Trigonal NaLiCu2Te2 from first principles

This crystal was derived from NaLiAu2Te2 (P-3m1; itself made from NaAuTe by substitution) by replacing Au by Cu.

Structure relaxed by PBE in the program GPAW. Relaxed separately: the machine-learned potential PET-OMat-S.

Computing times, on virtual CPUs of a shared server
Method | k-points | One run
PBE (GPAW) | 11×11×5 | 2.3 min on 2 CPUs
PET-OMat-S | n/a | under 1 s on 1 CPU
One run is the wall time to compute the 6-atom cell from scratch, at fixed geometry with those k-points, plus any analysis of its bands, orbitals and charges, which differs between methods.

Spin-orbit coupling is left out of the properties listed below, though the crystal holds Te.

Property | PBE | PET-OMat-S
Band gap (eV) | 0.82 | n/a
Formation energy (eV/atom) | −0.510 | −0.512
Volume per atom (Å³) | 21.50 | 21.25

In PBE the gap is direct; the valence edge is mainly Te p and Cu d; the conduction edge is mainly Te s and Cu s.

At 0 K, PET-OMat-S finds almost no stiffness against one strain.

The crystal is trigonal (P-3m1). Its primitive cell in JSON:
{"lattice_angstrom": [[4.3762, 0.0, 0.0], [-2.1881, 3.7899, 0.0], [0.0, 0.0, 7.777]], "species": ["Li", "Na", "Te", "Te", "Cu", "Cu"], "fractional": [[0.0, 0.0, 0.5], [0.0, 0.0, 0.0], [0.3333, 0.6667, 0.7331], [0.6667, 0.3333, 0.2669], [0.3333, 0.6667, 0.3756], [0.6667, 0.3333, 0.6244]]}

Na has 6 Te at 3.27 Å.